CsRb2Co2F9 (P63/mmc)

The starting structure is that of Cs3Fe2F9 (P63/mmc), with Fe replaced by Co, and the Cs on one of its sites replaced by Rb.

VASP relaxed the atoms and the lattice in PBE+U, with PBE PAW potentials (F, Co, Rb_sv, Cs_sv), a 520 eV cutoff, Gaussian smearing of 0.05 eV, U = 3.32 eV on Co d and 4×4×2 k-points along the computed cell's own vectors. r2SCAN was run once at that geometry, with no U, from the same starting spins. The spins are collinear and spin–orbit coupling is left out, so no moment has an orbital part. An atom's moment is the part within a sphere round it, so the atoms' moments needn't add up to the cell's. In a test, such moments on V to Ni lay typically 0.2 to 0.4 μB from measured ordered moments. In a test, a search of spin orders like the one below ended with antiparallel spins for three in four known antiferromagnets, and with parallel ones for seven in eight ferromagnets.

Computing times, on virtual CPUs of a shared Intel Xeon server
Method | k-points | Work | Runs | Total CPU time
PBE+U (VASP) | 4×4×2 | 1 cell of 28 atoms, relaxed | 12 | 8.1 h
r2SCAN (VASP) | 4×4×2 | 1 cell of 28 atoms, fixed geometry | 1 | 3.1 h
A total includes any relaxation, mostly from another method's geometry, and further runs for band edges, spin states, other properties or references, whose cells and meshes can differ.

The PBE+U formation energy is against the pure elements, each relaxed by the same method but with no U on Co. It includes the fitted corrections of Wang et al. (2021) that the Materials Project uses: −0.462 eV for each F and −1.638 eV for each Co. In a test on known compounds, such values lay typically 0.05 eV per atom from measured enthalpies, and over 0.18 in one case of ten. It doesn't show whether the crystal is stable against other compounds.

The crystal is hexagonal, P63/mmc (No. 194), with a = 6.272 Å, c = 14.620 Å. These and the sites are of the conventional cell, and the computed one has 28 atoms.

Element | Site | Position | Spin moment in PBE+U (μB) | Spin moment in r2SCAN (μB)
F | 6h | 0.1377, 0.2754, 1/4 | 0.13 | 0.14
F | 12k | 0.3017, 0.1509, 0.0930 | 0.16 | 0.18
Co | 4e | 0, 0, 0.1530 | 3.23 | 3.19
Rb | 4f | 1/3, 2/3, 0.0657 | 0.00 | 0.00
Cs | 2d | 2/3, 1/3, 1/4 | 0.00 | 0.00

Property | Method and value
Net spin moment of the 28-atom cell | PBE+U gives 16.01 μB, r2SCAN gives 16.00 μB
Formation energy | PBE+U gives −2.623 eV/atom
Volume | PBE+U gives 17.79 Å³ per atom

In PBE+U the state given has parallel spins, and a gap at the computed k-points. Its spins started with sizes of 4 μB on Co. The crystal was first relaxed from a start with parallel spins, and two other patterns of signs were then tried at that geometry. The first state is the one given. The nearest other had antiparallel spins that cancel, and lay within 1 meV per atom of Co of it, above or below. So small a difference leaves the true order open. The same was done from low starting moments on Co, which ended 68 meV per atom higher, with no moment on Co. The relaxation kept the symmetry of the atoms and their starting spins. Any distortions of under 0.02 Å were then averaged out.